Relaxed structures: SrCoAsO6

Films of SrCoAsO6 with (11-20) faces were cut to different thicknesses. Each has the bulk's composition, and bare surfaces. Indices refer to the conventional cell of the ordered crystal (P312). The in-plane lattice was held at the bulk's, and all atoms relaxed.

SrCoAsO6 (P312), spin-polarized, relaxed in PBEsol:
{"group": "P312", "cell": {"a": 4.863, "c": 5.406}, "sites": [["As", "1f", "2/3", "1/3", 0.5], ["Co", "1d", "1/3", "2/3", 0.5], ["O", "6l", 0.3823, 0.0001, 0.3083], ["Sr", "1a", 0, 0, 0]]}

SrCoAsO6 (P312), spin-polarized, relaxed in r2SCAN:
{"group": "P312", "cell": {"a": 4.863, "c": 5.423}, "sites": [["As", "1f", "2/3", "1/3", 0.5], ["Co", "1d", "1/3", "2/3", 0.5], ["O", "6l", 0.3885, 0.0019, 0.308], ["Sr", "1a", 0, 0, 0]]}

SrCoAsO6 (P312), spin-polarized, relaxed in r2SCAN+rVV10:
{"group": "P312", "cell": {"a": 4.852, "c": 5.387}, "sites": [["As", "1f", "2/3", "1/3", 0.5], ["Co", "1d", "1/3", "2/3", 0.5], ["O", "6l", 0.3884, 0.0017, 0.3066], ["Sr", "1a", 0, 0, 0]]}

The (11-20) surface of SrCoAsO6 (P312), 4.9 Å film, spin-polarized, relaxed in HSE06:
18
Lattice="5.4111 0 0 0 8.4133 0 0 0 17.2907" pbc="T T F"
O 1.465 2.337 6.374
O 1.81 5.834 6.717
O 1.083 8.34 7.347
Co 2.217 1.37 7.424
O 3.426 0.003 7.547
As 2.302 7.063 7.7
Sr 0.274 4.22 7.803
O 3.595 2.598 7.931
O 3.898 6.096 8.359
O 1.513 1.889 8.931
O 1.816 6.805 9.36
Sr 5.137 0.013 9.488
As 3.11 2.856 9.591
O 1.985 4.209 9.744
O 4.328 4.133 9.943
Co 3.194 5.576 9.867
O 3.601 1.628 10.573
O 3.946 6.544 10.917

The (11-20) surface of SrCoAsO6 (P312), 4.9 Å film, spin-polarized, relaxed in PBEsol:
18
Lattice="5.4057 0 0 0 8.4221 0 0 0 17.2907" pbc="T T F"
O 1.417 2.367 6.388
O 1.8 5.812 6.691
Co 2.187 1.383 7.434
O 1.069 8.342 7.371
O 3.433 0.034 7.475
As 2.323 7.053 7.667
Sr 0.297 4.195 7.815
O 3.577 2.581 7.939
O 3.938 6.134 8.333
O 1.468 1.923 8.957
O 1.829 6.792 9.351
Sr 5.109 8.406 9.475
As 3.083 2.842 9.623
O 1.973 4.246 9.815
O 4.337 4.13 9.919
Co 3.219 5.594 9.856
O 3.605 1.601 10.6
O 3.989 6.578 10.903

The (11-20) surface of SrCoAsO6 (P312), 4.9 Å film, spin-polarized, relaxed in r2SCAN:
18
Lattice="5.4241 0 0 0 8.4231 0 0 0 17.2907" pbc="T T F"
O 1.438 2.35 6.366
O 1.829 5.83 6.706
Co 2.197 1.381 7.421
O 1.081 8.336 7.358
O 3.439 0.021 7.516
As 2.329 7.064 7.685
Sr 0.285 4.207 7.798
O 3.586 2.595 7.935
O 3.938 6.12 8.347
O 1.486 1.909 8.944
O 1.838 6.806 9.356
Sr 5.139 8.418 9.493
As 3.095 2.853 9.605
O 1.985 4.233 9.775
O 4.343 4.124 9.933
Co 3.227 5.593 9.869
O 3.595 1.618 10.585
O 3.986 6.561 10.924

The (11-20) surface of SrCoAsO6 (P312), 4.9 Å film, spin-polarized, relaxed in r2SCAN+rVV10:
18
Lattice="5.3874 0 0 0 8.4039 0 0 0 17.2907" pbc="T T F"
O 1.417 2.339 6.355
O 1.837 5.805 6.714
Co 2.176 1.379 7.416
O 1.068 8.309 7.355
O 3.425 0.029 7.516
As 2.323 7.048 7.689
Sr 0.279 4.195 7.793
O 3.556 2.598 7.929
O 3.933 6.116 8.36
O 1.454 1.914 8.931
O 1.832 6.8 9.362
Sr 5.108 8.397 9.498
As 3.065 2.846 9.601
O 1.962 4.231 9.775
O 4.319 4.107 9.936
Co 3.212 5.581 9.875
O 3.55 1.603 10.576
O 3.971 6.541 10.936

The (11-20) surface of SrCoAsO6 (P312), 7.3 Å film, spin-polarized, relaxed in HSE06:
27
Lattice="5.4111 0 0 0 8.4133 0 0 0 19.722" pbc="T T F"
O 1.709 2.481 6.539
O 1.762 5.865 6.51
O 1.166 0.037 7.103
Co 2.372 1.371 7.525
As 2.199 7.089 7.547
Sr 0.023 4.262 7.591
O 3.471 8.316 7.678
O 3.623 2.554 8.313
O 3.517 5.791 8.295
O 1.591 1.659 9.039
O 1.518 6.811 9.115
O 1.592 4.187 9.395
Sr 0 0.074 9.861
As 2.706 2.873 9.861
Co 2.706 5.577 9.861
O 3.819 4.187 10.327
O 3.893 6.811 10.607
O 3.82 1.659 10.683
O 1.789 2.554 11.409
O 1.894 5.791 11.427
O 1.941 8.316 12.044
Sr 5.389 4.262 12.131
Co 3.04 1.371 12.197
As 3.212 7.089 12.175
O 4.245 0.037 12.619
O 3.703 2.481 13.183
O 3.649 5.865 13.212

The (11-20) surface of SrCoAsO6 (P312), 7.3 Å film, spin-polarized, relaxed in PBEsol:
27
Lattice="5.4057 0 0 0 8.4221 0 0 0 19.722" pbc="T T F"
O 1.567 5.884 6.483
O 1.529 2.497 6.569
O 1.034 0.019 7.247
Co 2.242 1.377 7.526
As 2.157 7.05 7.536
Sr 5.358 4.262 7.629
O 3.397 8.357 7.55
O 3.463 5.82 8.241
O 3.555 2.536 8.26
O 1.512 1.695 9.09
O 1.495 6.793 9.149
O 1.553 4.215 9.469
Sr 0 0.044 9.861
As 2.703 2.856 9.861
Co 2.703 5.579 9.861
O 3.853 4.215 10.253
O 3.894 1.695 10.632
O 3.911 6.793 10.573
O 1.851 2.536 11.462
O 1.942 5.82 11.481
Sr 0.047 4.262 12.093
Co 3.164 1.377 12.196
As 3.248 7.05 12.186
O 2.008 8.357 12.172
O 4.372 0.019 12.475
O 3.877 2.497 13.153
O 3.838 5.884 13.239

The (11-20) surface of SrCoAsO6 (P312), 7.3 Å film, spin-polarized, relaxed in r2SCAN:
27
Lattice="5.4241 0 0 0 8.4231 0 0 0 19.722" pbc="T T F"
O 1.687 5.895 6.471
O 1.622 2.493 6.552
O 1.118 0.016 7.18
Co 2.313 1.381 7.519
As 2.213 7.066 7.541
Sr 5.41 4.281 7.581
O 3.457 8.344 7.627
O 3.604 2.552 8.289
O 3.507 5.818 8.272
O 1.562 1.674 9.071
O 1.513 6.793 9.118
O 1.584 4.2 9.422
Sr 0 0.048 9.861
As 2.712 2.857 9.861
Co 2.712 5.572 9.861
O 3.84 4.2 10.3
O 3.911 6.793 10.604
O 3.862 1.674 10.651
O 1.82 2.552 11.433
O 1.917 5.818 11.45
Sr 0.014 4.281 12.141
O 1.967 8.344 12.095
Co 3.111 1.381 12.203
As 3.211 7.066 12.181
O 4.306 0.016 12.542
O 3.802 2.493 13.17
O 3.737 5.895 13.251

The (11-20) surface of SrCoAsO6 (P312), 7.3 Å film, spin-polarized, relaxed in r2SCAN+rVV10:
27
Lattice="5.3874 0 0 0 8.4039 0 0 0 19.722" pbc="T T F"
O 1.66 2.497 6.542
O 1.726 5.873 6.467
O 1.149 0.017 7.147
Co 2.335 1.38 7.515
As 2.231 7.05 7.539
Sr 0.002 4.27 7.563
O 3.476 8.327 7.657
O 3.613 2.544 8.306
O 3.515 5.806 8.288
O 1.557 1.666 9.054
O 1.504 6.779 9.103
O 1.576 4.189 9.402
Sr 0 0.049 9.861
As 2.694 2.849 9.861
Co 2.694 5.559 9.861
O 3.812 4.189 10.32
O 3.884 6.779 10.619
O 3.83 1.666 10.668
O 1.774 2.544 11.416
O 1.873 5.806 11.434
O 1.912 8.327 12.065
Co 3.053 1.38 12.207
Sr 5.385 4.27 12.159
As 3.157 7.05 12.183
O 4.239 0.017 12.575
O 3.728 2.497 13.18
O 3.662 5.873 13.255

The (11-20) surface of SrCoAsO6 (P312), 9.7 Å film, spin-polarized, relaxed in HSE06:
36
Lattice="5.4111 0 0 0 8.4133 0 0 0 22.1533" pbc="T T F"
O 1.69 5.868 6.492
O 1.596 2.495 6.596
O 1.058 0.026 7.171
Co 2.264 1.375 7.548
As 2.14 7.067 7.534
O 3.385 8.319 7.575
Sr 5.37 4.288 7.671
O 3.598 2.473 8.337
O 3.545 5.901 8.365
O 1.505 1.669 9.078
O 1.464 6.771 9.102
O 1.677 4.187 9.331
Sr 5.113 0.025 9.519
As 2.716 2.828 9.894
Co 2.713 5.571 9.87
O 3.827 4.216 10.327
O 3.652 1.544 10.754
O 3.68 6.889 10.767
O 1.732 2.682 11.387
O 1.76 5.751 11.4
O 1.584 0.01 11.826
Co 2.699 1.364 12.283
As 2.695 7.034 12.26
Sr 0.298 4.231 12.634
O 3.734 8.393 12.822
O 3.948 2.564 13.051
O 3.906 5.876 13.075
O 1.867 1.695 13.788
O 1.813 6.679 13.816
Sr 0.041 0.082 14.482
As 3.271 2.861 14.619
O 2.026 4.112 14.578
Co 3.147 5.582 14.606
O 4.353 4.233 14.982
O 3.815 6.701 15.557
O 3.721 1.661 15.661

The (11-20) surface of SrCoAsO6 (P312), 9.7 Å film, spin-polarized, relaxed in PBEsol:
36
Lattice="5.4057 0 0 0 8.4221 0 0 0 22.1533" pbc="T T F"
O 1.608 5.824 6.529
O 1.487 2.498 6.56
O 1.012 8.405 7.202
Co 2.185 1.373 7.517
As 2.164 7.031 7.547
O 3.364 8.372 7.465
Sr 5.317 4.245 7.685
O 3.548 2.445 8.279
O 3.577 5.967 8.32
O 1.406 1.724 9.058
O 1.492 6.823 9.162
O 1.671 4.251 9.308
Sr 5.054 0.009 9.413
As 2.684 2.832 9.865
Co 2.72 5.597 9.886
O 3.844 4.203 10.294
O 3.611 1.502 10.701
O 3.704 6.909 10.768
O 1.702 2.698 11.385
O 1.794 5.713 11.452
O 1.561 8.414 11.86
Co 2.686 1.386 12.267
As 2.722 7.043 12.289
Sr 0.351 4.22 12.741
O 3.735 0.04 12.846
O 3.913 2.612 12.991
O 4 5.935 13.096
O 1.828 1.756 13.833
O 1.858 6.656 13.875
Sr 0.089 0.034 14.468
As 3.241 2.82 14.606
Co 3.221 5.584 14.636
O 2.042 4.161 14.688
O 4.394 4.194 14.951
O 3.798 1.613 15.625
O 3.918 6.709 15.593

The (11-20) surface of SrCoAsO6 (P312), 9.7 Å film, spin-polarized, relaxed in r2SCAN:
36
Lattice="5.4241 0 0 0 8.4231 0 0 0 22.1533" pbc="T T F"
O 1.713 5.851 6.51
O 1.576 2.501 6.564
O 1.074 8.415 7.184
Co 2.254 1.379 7.522
As 2.206 7.053 7.547
O 3.418 8.356 7.522
Sr 5.377 4.267 7.654
O 3.609 2.462 8.314
O 3.608 5.953 8.351
O 1.481 1.697 9.064
O 1.515 6.803 9.129
O 1.709 4.223 9.298
Sr 5.125 0.01 9.478
As 2.718 2.831 9.875
Co 2.743 5.582 9.887
O 3.864 4.203 10.322
O 3.642 1.521 10.732
O 3.71 6.91 10.791
O 1.714 2.698 11.362
O 1.782 5.733 11.421
O 1.56 8.414 11.831
Co 2.681 1.371 12.266
As 2.706 7.043 12.279
Sr 0.299 4.221 12.676
O 3.715 0.012 12.855
O 3.909 2.592 13.024
O 3.943 5.909 13.089
O 1.816 1.742 13.803
O 1.816 6.674 13.84
Sr 0.047 0.056 14.5
As 3.218 2.841 14.606
O 2.006 4.145 14.631
Co 3.17 5.591 14.631
O 4.35 4.204 14.969
O 3.711 1.64 15.643
O 3.848 6.713 15.59

The (11-20) surface of SrCoAsO6 (P312), 9.7 Å film, spin-polarized, relaxed in r2SCAN+rVV10:
36
Lattice="5.3874 0 0 0 8.4039 0 0 0 22.1533" pbc="T T F"
O 1.757 5.827 6.52
O 1.618 2.501 6.559
O 1.103 8.396 7.183
Co 2.282 1.377 7.524
O 3.447 8.339 7.532
Sr 5.372 4.248 7.645
As 2.234 7.038 7.553
O 3.631 2.453 8.33
O 3.637 5.943 8.372
O 1.491 1.701 9.053
O 1.539 6.794 9.133
O 1.731 4.219 9.284
Sr 5.125 0.011 9.508
As 2.722 2.825 9.878
Co 2.756 5.571 9.893
O 3.866 4.189 10.352
O 3.622 1.51 10.746
O 3.704 6.896 10.811
O 1.683 2.694 11.342
O 1.765 5.712 11.407
O 1.521 8.391 11.801
Co 2.631 1.369 12.261
As 2.665 7.027 12.275
Sr 0.262 4.213 12.645
O 3.657 0.017 12.869
O 3.849 2.592 13.021
O 3.897 5.903 13.1
O 1.751 1.741 13.782
O 1.756 6.655 13.823
Sr 0.015 0.046 14.508
As 3.153 2.836 14.6
O 1.941 4.137 14.621
Co 3.105 5.579 14.629
O 4.285 4.194 14.97
O 3.63 1.625 15.634
O 3.769 6.703 15.595
